Trigonal Ge3PbC4 from first principles

This crystal was built from Ge3SiC4 (P3m1; itself made from C by substitution) by replacing Si by Pb.

The geometry is from PBE+D3(BJ) (our DFT code, 420 eV cutoff) under symmetry constraints.

Computing times, on virtual CPUs of a shared Intel Xeon (Granite Rapids) server
Method | k-points | One run
PBE+D3(BJ) (our DFT code) | 14×14×3 | 97 s on 1 CPU
r2SCAN (VASP) | 14×14×3 | not given
One run is the wall time to compute the 8-atom cell from scratch, at fixed geometry with those k-points, plus any analysis of its bands, orbitals and charges, which differs between methods.

An atom moved by 1.0 Å as the cell relaxed, so its bonds may not be those that it was built with. A machine-learned potential finds that this structure, once disturbed, distorts and gains at least 400 meV per atom. The density of states is a broadened average over interpolated bands, and can be 20% or more from the value at the Fermi level itself. The formation energy's elemental references include diamond-cubic C.

The crystal is trigonal (P3m1). Its primitive cell in POSCAR format:
Ge3PbC4
1.0
3.2781 0 0
-1.639 2.8389 0
0 0 13.8341
C Pb Ge
4 1 3
Direct
0.3333 0.6667 0.3467
0.6667 0.3333 0.1382
0.3333 0.6667 0.617
0.3333 0.6667 0.9644
0 0 0.8665
0.3333 0.6667 0.1065
0 0 0.3415
0.6667 0.3333 0.6191

Property | PBE+D3(BJ)
Formation energy (eV/atom) | 1.151
Volume per atom (Å³) | 16.09
Density of states at E_F (states/eV per atom) | 0.50

It has no band gap in PBE+D3(BJ), and the states at the Fermi level are mainly C p. The tight-binding model GFN1-xTB disagrees on the volume per atom, giving 17.67 Å³.

In PBE+D3(BJ) it is unstable against its elements.